Pb6C5Ge (R3)

Pb6C5Ge was derived from Si6C5Ge (R3; itself made from SiC by substitution) by replacing Si by Pb.

PBEsol: plane-wave DFT (GPAW), gave the structure
PET-MAD-S 1.6: machine-learned potential, relaxed for itself

Computing times, on virtual CPUs of a shared server
Method | k-points | One run
PBEsol (GPAW) | 6×6×6 | 3 min on 6 CPUs
r2SCAN+rVV10 (VASP) | 6×6×6 | not given
PET-MAD-S 1.6 | n/a | under 1 s on 1 CPU
One run is the wall time to compute the 12-atom cell from scratch, at fixed geometry with those k-points, plus any analysis of its bands, orbitals and charges, which differs between methods.

The density of states is a broadened average over interpolated bands, and can be 20% or more from the value at the Fermi level itself. The formation energy's elemental references include diamond-cubic C.

{"space_group": "R3 (No. 146, hexagonal axes)", "abc_angstrom": [6.648, 6.648, 18.852], "angles": [90, 90, 120], "sites": [["C", "3a", 0, 0, 0.953], ["C", "9b", 0.3213, 0.3259, 0.1249], ["C", "3a", 0, 0, 0.2951], ["Pb", "3a", 0, 0, 0.8275], ["Pb", "9b", 0.2911, 0.3268, 0.0028], ["Pb", "3a", 0, 0, 0.1714], ["Pb", "3a", 0, 0, 0.4913], ["Ge", "3a", 0, 0, 0.6284]]}

At 0 K, PET-MAD-S 1.6 finds no imaginary vibration at the zone centre. In PBEsol it is unstable against its elements.

Property | PBEsol | PET-MAD-S 1.6
Formation energy (eV/atom) | 1.327 | 1.302
Volume per atom (Å³) | 20.05 | 20.89
Bulk modulus (GPa) | n/a | 70
Density of states within 0.4 eV of E_F (states/eV per atom) | 0.08 | n/a

It has no band gap in PBEsol.